ZnAl2SnN4 (Cm)

This crystal was built from ZnGa2SnN4 (Pm; itself made from GaAlN2 by substitution) by replacing Ga by Al, then rearranging the Zn and Al atoms into a pattern of space group Cm.

Our DFT code relaxed the cell in HSE06, with our DFT code's soft PAW datasets, plane waves to 420 eV, Gaussian smearing of 0.02 eV. That geometry also served for G0W0@HSE06 (VASP). A copy was also relaxed with r2SCAN (our DFT code).

Computing times, on virtual CPUs of a shared AMD EPYC server
Method | k-points | One run
HSE06 (our DFT code) | 5×5×5 | 81 s on 4 CPUs
HSE06 (VASP) | 3×3×3 | not given
r2SCAN (our DFT code) | 5×5×5 | 94 s on 1 CPU
MGGAC (VASP) | 5×5×5 | not given
r2SCAN+D3(BJ) (our DFT code) | 5×5×5 | 73 s on 1 CPU
DD-r2SCANH (VASP) | 3×3×3 | not given
G0W0@HSE06 (VASP) | 2×2×2 | not given
evGW@r2SCAN (VASP) | 2×2×2 | not given
One run is the wall time to compute the 16-atom cell from scratch, at fixed geometry with those k-points, plus any analysis of its bands, orbitals and charges, which differs between methods. One run of DD-r2SCANH (VASP) leaves out the run for its permittivity. Semilocal runs correct the energies, forces and stresses of HSE06 (VASP) for a coarse k-mesh, and a single run's time leaves them out.

The G0W0@HSE06 gap is rough, as its basis and k-mesh aren't fully converged.

The crystal is monoclinic, Cm (No. 8), with a = 10.438 Å, b = 6.480 Å, c = 7.649 Å, β = 133.0°. Its sites are N 4b (0.3547, 0.260, 0.345), 4b (0.4542, 0.263, 0.009), 2a (0.0951, 0, 0.819), 2a (0.6023, 0, 0.825), 2a (0.7024, 0, 0.500), 2a (0.1696, 0, 0.479); Zn 2a (0.5051, 0, 0.495), 2a (0.4075, 0, 0.820); Al 2a (0.9956, 0, 0.494), 4b (0.1704, 0.248, 0.342), 2a (0.9120, 0, 0.827); Sn 4b (0.2561, 0.253, 0.007).

At 0 K, PBEsol in our DFT code finds no imaginary vibration at the zone centre.

Property | Method and value
Band gap (eV) | HSE06 gives 2.64, G0W0@HSE06 gives 3.10, r2SCAN gives 1.75
Formation energy (eV/atom) | HSE06 gives −0.685, r2SCAN gives −0.804
Volume per atom (Å³) | HSE06 gives 11.83, r2SCAN gives 11.86
Harmonic-mean electron mass (m_e) | r2SCAN gives 0.222

In HSE06 the gap is direct in this ordered cell; the valence edge is mainly N p; the conduction edge is mainly N s and Sn s. evGW@r2SCAN tends to overestimate gaps. The self-consistent evGW@r2SCAN in the program VASP gives a band gap of 3.18 eV.